Relaxed structures: Ga4PAsSb2

In Ga4PAsSb2, every Ga atom was replaced by B, Al or In. Each began in the structure of Ga4PAsSb2, and the atoms and the lattice relaxed within its symmetry.

Al4PAsSb2 (Cm), relaxed in PBEsol (VASP):
{"group": "Cm", "cell": {"a": 13.726, "b": 4.151, "c": 7.191, "beta": 100.11}, "sites": [["Al", "2a", 0.0105, 0, 0.02], ["Al", "2a", 0.2474, 0.5, 0.2708], ["Al", "2a", 0.2567, 0, 0.7261], ["Al", "2a", 0.486, 0, 0.4822], ["As", "2a", 0.0649, 0.5, 0.1986], ["P", "2a", 0.309, 0, 0.4272], ["Sb", "2a", 0.0606, 0, 0.6814], ["Sb", "2a", 0.3149, 0.5, 0.9437]]}

In4PAsSb2 (Cm), relaxed in PBEsol (VASP):
{"group": "Cm", "cell": {"a": 14.636, "b": 4.42, "c": 7.659, "beta": 100.14}, "sites": [["As", "2a", 0.0641, 0.5, 0.1975], ["In", "2a", 0.0095, 0, 0.0164], ["In", "2a", 0.2475, 0.5, 0.268], ["In", "2a", 0.2563, 0, 0.7292], ["In", "2a", 0.4871, 0, 0.4853], ["P", "2a", 0.3092, 0, 0.4286], ["Sb", "2a", 0.0615, 0, 0.6817], ["Sb", "2a", 0.3149, 0.5, 0.9433]]}

Al4PAsSb2 (Cm), held on the lattice of Ga4PAsSb2, relaxed in PBEsol (VASP):
{"group": "Cm", "cell": {"a": 13.635, "b": 4.128, "c": 7.143, "beta": 100.11}, "sites": [["Al", "2a", 0.0107, 0, 0.0203], ["Al", "2a", 0.2474, 0.5, 0.2709], ["Al", "2a", 0.2569, 0, 0.726], ["Al", "2a", 0.4858, 0, 0.4822], ["As", "2a", 0.0648, 0.5, 0.1986], ["P", "2a", 0.3089, 0, 0.4265], ["Sb", "2a", 0.0607, 0, 0.6815], ["Sb", "2a", 0.3149, 0.5, 0.9439]]}
